Crystal record: ZrTi3Pt4In2Sb2 (C2)

ZrTi3Pt4In2Sb2 was derived from Ti2Ni2InSb (I-42d) by replacing 25% of the Ti by Zr in an ordered pattern, then replacing Ni by Pt.

How was it computed?
Structure relaxed by HSE06 in a DFT program. Also run on that structure: r2SCAN+rVV10. Relaxed separately: r2SCAN and the machine-learned potential PET-OMat-S.

Computing times, on virtual CPUs of a shared Intel Xeon server
Method | k-points | One run
HSE06 | 4×4×4 | 6.6 min on 4 CPUs
r2SCAN | 6×6×6 | 3 min on 6 CPUs
r2SCAN+rVV10 | 6×6×6 | 4.4 min on 2 CPUs
r2SCAN0 | 3×3×3 | 5 min on 2 CPUs
PET-OMat-S | n/a | under 1 s on 1 CPU
One run is the wall time to compute the 12-atom cell from scratch, at fixed geometry with those k-points, plus any analysis of its bands, orbitals and charges, which differs between methods. Semilocal runs correct the energies, forces and stresses of HSE06 for a coarse k-mesh, and a single run's time leaves them out.

Spin-orbit coupling is left out of the properties listed below, though the crystal holds Pt and Sb.

What does the calculation predict?
Property | HSE06 | r2SCAN | PET-OMat-S | r2SCAN+rVV10
Band gap (eV) | 1.25 | 0.97 | n/a | 0.99
Formation energy (eV/atom) | −0.990 | −0.939 | −0.798 | n/a
Volume per atom (Å³) | 20.06 | 20.28 | 20.60 | n/a
Bulk modulus (GPa) | n/a | n/a | 134 | n/a
Harmonic-mean hole mass (m_e) | 0.65 | 0.70 | n/a | n/a

In HSE06 the gap is nearly direct. r2SCAN0 typically makes a semiconductor's gap 0.7 eV too wide. The hybrid r2SCAN0 in a DFT program disagrees on the band gap, giving 2.02 eV.

What is known of its stability?
At 0 K, PET-OMat-S finds no imaginary vibration at the zone centre.

Where are the atoms?
Monoclinic, C2 (No. 5), with a = 8.783 Å, b = 12.475 Å, c = 6.209 Å, β = 135.0°
Zr 2b (0, 0.4961, 1/2)
Ti 2b (0, 0.0052, 1/2), 2a (0, 0.7556, 0), 2a (0, 0.2446, 0)
Pt 4c (0.255, 0.3731, 0.016), 4c (0.252, 0.1267, 0.507)
In 2b (0, 0.2504, 1/2), 2a (0, 0.9999, 0)
Sb 2b (0, 0.7489, 1/2), 2a (0, 0.4997, 0)